Relaxed structures: In2Al3P2As3

In In2Al3P2As3, every In atom was replaced by Ga or Sb. Each began in the structure of In2Al3P2As3, and the atoms and the lattice relaxed within its symmetry.

Ga2Al3P2As3 (R3m), held on the lattice of In2Al3P2As3, relaxed in PBE (VASP):
{"group": "R3m", "cell": {"a": 4.112, "c": 50.477}, "sites": [["Al", "3a", 0, 0, 0.0024], ["Al", "3a", 0, 0, 0.6009], ["Al", "3a", 0, 0, 0.7977], ["As", "3a", 0, 0, 0.1482], ["As", "3a", 0, 0, 0.5502], ["As", "3a", 0, 0, 0.9516], ["Ga", "3a", 0, 0, 0.1991], ["Ga", "3a", 0, 0, 0.3999], ["P", "3a", 0, 0, 0.351], ["P", "3a", 0, 0, 0.7491]]}
